Relaxed structures: RhCo2

Films of RhCo2 with (100) faces were cut to different thicknesses. Each has the bulk's composition, and bare surfaces. Indices refer to the conventional cell of the ordered crystal (P4/nmm). On the cubic axes of the simpler crystal in which Co and Rh aren't told apart, (100) is of the type {110}. The in-plane lattice was held at the bulk's, and all atoms relaxed.

The (100) surface of RhCo2 (P4/nmm), 3.9 Å film, spin-polarized, relaxed in PBEsol:
9
Lattice="2.5859 0 0 0 10.3716 0 0 0 15.5858" pbc="T T F"
Rh 1.293 4.186 6.55
Co 1.293 0.839 6.637
Co 1.293 7.953 6.659
Co 0 2.43 7.793
Rh 0 6.139 7.793
Co 0 9.582 7.793
Co 1.293 0.839 8.949
Co 1.293 7.953 8.927
Rh 1.293 4.186 9.036

The (100) surface of RhCo2 (P4/nmm), 5.2 Å film, spin-polarized, relaxed in PBEsol:
12
Lattice="2.5859 0 0 0 10.3716 0 0 0 16.8788" pbc="T T F"
Rh 1.293 4 6.628
Co 1.293 7.989 6.564
Co 1.293 1.031 6.695
Rh 0 6.073 7.572
Co 0 9.679 7.643
Co 0 2.424 8.032
Co 1.293 7.947 8.846
Co 1.293 0.692 9.236
Rh 1.293 4.299 9.306
Co 0 9.341 10.184
Co 0 2.382 10.315
Rh 0 6.371 10.251

The (100) surface of RhCo2 (P4/nmm), 6.5 Å film, spin-polarized, relaxed in PBEsol:
15
Lattice="2.5859 0 0 0 10.3716 0 0 0 18.1717" pbc="T T F"
Rh 1.293 4.141 6.537
Co 1.293 0.83 6.693
Co 1.293 8.005 6.696
Rh 0 6.141 7.648
Co 0 2.437 7.829
Co 0 9.579 7.825
Co 1.293 0.83 9.086
Rh 1.293 4.271 9.086
Co 1.293 7.853 9.086
Co 0 2.437 10.343
Co 0 9.579 10.347
Rh 0 6.141 10.524
Co 1.293 0.83 11.478
Co 1.293 8.005 11.476
Rh 1.293 4.141 11.634
